Relaxed structures: SnHfO4

Superlattices of SnHfO4 and ZrHfO4 were built with (001) interfaces. Each has n planes of Sn and then n of Zr, and n was varied. Indices refer to the conventional cell of the ordered crystal (Cmmm). On the tetragonal axes of the simpler crystal in which Hf and Sn aren't told apart, (001) is of the type {001}. Each stands free: its atoms and lattice relaxed, so the two kinds of layer share one in-plane lattice. The two pure crystals are given unstrained, in the same structure.

ZrSnHf2O8 (Cmmm), 2 + 2 superlattice, relaxed in PBE (VASP):
{"group": "Cmmm", "cell": {"a": 6.876, "b": 6.897, "c": 12.944}, "sites": [["Hf", "2b", 0, 0.5, 0], ["Hf", "2c", 0, 0.5, 0.5], ["Hf", "4l", 0, 0.5, 0.2508], ["O", "4i", 0, 0.1958, 0], ["O", "4j", 0, 0.1955, 0.5], ["O", "8n", 0, 0.196, 0.2519], ["O", "8o", 0.1928, 0.5, 0.1251], ["O", "8o", 0.1937, 0.5, 0.3754], ["Sn", "4k", 0, 0, 0.376], ["Zr", "4k", 0, 0, 0.1256]]}
